Relaxed structures: UCu4Al8

In UCu4Al8, every U atom was replaced by Zr or Lu. Each began in the structure of UCu4Al8, and the atoms and the lattice relaxed within its symmetry.

ZrCu4Al8 (I4/mmm), relaxed in rVV10 (our DFT code):
{"group": "I4/mmm", "cell": {"a": 8.716, "c": 5.093}, "sites": [["Al", "8i", 0, 0.3465, 0], ["Al", "8j", 0, 0.2153, 0.5], ["Cu", "8f", 0.25, 0.25, 0.25], ["Zr", "2a", 0, 0, 0]]}

ZrCu4Al8 (I4/mmm), relaxed in r2SCAN (VASP):
{"group": "I4/mmm", "cell": {"a": 8.63, "c": 5.043}, "sites": [["Al", "8i", 0, 0.3456, 0], ["Al", "8j", 0, 0.2162, 0.5], ["Cu", "8f", 0.25, 0.25, 0.25], ["Zr", "2a", 0, 0, 0]]}

LuCu4Al8 (I4/mmm), relaxed in PBEsol (our DFT code):
{"group": "I4/mmm", "cell": {"a": 8.702, "c": 5.055}, "sites": [["Al", "8i", 0, 0.3466, 0], ["Al", "8j", 0, 0.2173, 0.5], ["Cu", "8f", 0.25, 0.25, 0.25], ["Lu", "2a", 0, 0, 0]]}

LuCu4Al8 (I4/mmm), relaxed in rVV10 (our DFT code):
{"group": "I4/mmm", "cell": {"a": 8.796, "c": 5.108}, "sites": [["Al", "8i", 0, 0.3481, 0], ["Al", "8j", 0, 0.2171, 0.5], ["Cu", "8f", 0.25, 0.25, 0.25], ["Lu", "2a", 0, 0, 0]]}
